Relaxed structures: GeSi3

In GeSi3, a fraction x of the Si atoms was replaced by Sn. Every composition used one cell of 8 atoms with 6 of these sites, and the atoms and the lattice relaxed.

Ge2SnSi5 (R3m), relaxed in PBEsol:
{"group": "R3m", "cell": {"a": 3.975, "c": 39.085}, "sites": [["Ge", "3a", 0, 0, 0.0657], ["Ge", "3a", 0, 0, 0.5592], ["Si", "3a", 0, 0, 0.1273], ["Si", "3a", 0, 0, 0.3791], ["Si", "3a", 0, 0, 0.6204], ["Si", "3a", 0, 0, 0.8125], ["Si", "3a", 0, 0, 0.8727], ["Sn", "3a", 0, 0, 0.313]]}

Ge2Sn5Si (R3m), relaxed in PBEsol:
{"group": "R3m", "cell": {"a": 4.38, "c": 42.957}, "sites": [["Ge", "3a", 0, 0, 0.0594], ["Ge", "3a", 0, 0, 0.5653], ["Si", "3a", 0, 0, 0.3123], ["Sn", "3a", 0, 0, 0.1208], ["Sn", "3a", 0, 0, 0.3729], ["Sn", "3a", 0, 0, 0.6272], ["Sn", "3a", 0, 0, 0.8132], ["Sn", "3a", 0, 0, 0.8789]]}

GeSn3 (R3m), relaxed in PBEsol:
{"group": "R3m", "cell": {"a": 4.48, "c": 21.946}, "sites": [["Ge", "3a", 0, 0, 0.8756], ["Sn", "3a", 0, 0, 0.2453], ["Sn", "3a", 0, 0, 0.3743], ["Sn", "3a", 0, 0, 0.7548]]}
